Relaxed structures: LiBiO3

Hydrostatic pressure was applied to LiBiO3. The atoms and the lattice relaxed at each pressure.

LiBiO3 (R-3c), at 2 GPa, relaxed in PBEsol:
{"group": "R-3c", "cell": {"a": 5.368, "c": 14.123}, "sites": [["Bi", "6b", 0, 0, 0], ["Li", "6a", 0, 0, 0.25], ["O", "18e", 0, 0.3522, 0.75]]}

LiBiO3 (R-3c), at 4 GPa, relaxed in PBEsol:
{"group": "R-3c", "cell": {"a": 5.345, "c": 14.03}, "sites": [["Bi", "6b", 0, 0, 0], ["Li", "6a", 0, 0, 0.25], ["O", "18e", 0, 0.3509, 0.25]]}

LiBiO3 (R-3c), at 8 GPa, relaxed in PBEsol:
{"group": "R-3c", "cell": {"a": 5.304, "c": 13.852}, "sites": [["Bi", "6b", 0, 0, 0], ["Li", "6a", 0, 0, 0.25], ["O", "18e", 0, 0.3485, 0.25]]}
